BaSrAg2Sb2Se6 (Pm)

This crystal was derived from BaAgSbSe3 (P21/m) by replacing 50% of the Ba by Sr in an ordered pattern.

The geometry is from PBEsol (our DFT code, 420 eV cutoff) under symmetry constraints. Values from the hybrid HSE06 (our DFT code) and the machine-learned potential PET-OMat-S+D3(BJ) follow a separate relaxation.

Computing times, on virtual CPUs of a shared AMD EPYC server
Method | k-points | One run
PBEsol (our DFT code) | 3×7×3 | 98 s on 1 CPU
r2SCAN (our DFT code) | 3×7×3 | 93 s on 1 CPU
MS1 (VASP) | 3×7×3 | not given
N12-SX (VASP) | 2×4×2 | not given
HSE06 (our DFT code) | 2×4×2 | 2.3 min on 2 CPUs
PET-OMat-S+D3(BJ) | n/a | under 1 s on 1 CPU
One run is the wall time to compute the 12-atom cell from scratch, at fixed geometry with those k-points, plus any analysis of its bands, orbitals and charges, which differs between methods. Semilocal runs correct the energies, forces and stresses of HSE06 (our DFT code) for a coarse k-mesh, and a single run's time leaves them out.

Spin-orbit coupling is left out of the properties listed below, though the crystal holds Sb. The HSE06 k-mesh is coarse, which can put its gap about 0.05 eV off.

Method | Band gap (eV) | Formation energy (eV/atom) | Volume per atom (Å³) | Bulk modulus (GPa)
PBEsol | 0.66 | −0.806 | 26.40 | 41
HSE06 | 1.20 | −0.883 | 27.71 | n/a
PET-OMat-S+D3(BJ) | n/a | −0.811 | 26.28 | 40

In PBEsol the gap is indirect; the valence edge is mainly Se p.

At 0 K, PBEsol finds no imaginary vibration at the zone centre, though r2SCAN in our DFT code finds a vibration that is very soft or unstable. Its PBEsol energy of mixing from BaAgSbSe3 and SrAgSbSe3 in the P21/m structure is +3 meV/atom.

data_BaSrAg2Sb2Se6
_symmetry_space_group_name_H-M 'Pm'
_symmetry_Int_Tables_number 6
_cell_length_a 8.434
_cell_length_b 4.189
_cell_length_c 9.259
_cell_angle_alpha 90
_cell_angle_beta 104.42
_cell_angle_gamma 90
loop_
_atom_site_label
_atom_site_fract_x
_atom_site_fract_y
_atom_site_fract_z
Se1 0.099 0.5 0.3856
Se2 0.8988 0 0.6168
Se3 0.5514 0.5 0.3438
Se4 0.4362 0 0.6598
Se5 0.7548 0.5 0.975
Se6 0.2581 0 0.0156
Ag1 0.0933 0.5 0.093
Ag2 0.9248 0 0.9102
Sb1 0.6742 0.5 0.6526
Sb2 0.3206 0 0.3515
Sr1 0.1925 0.5 0.7526
Ba1 0.7963 0 0.2435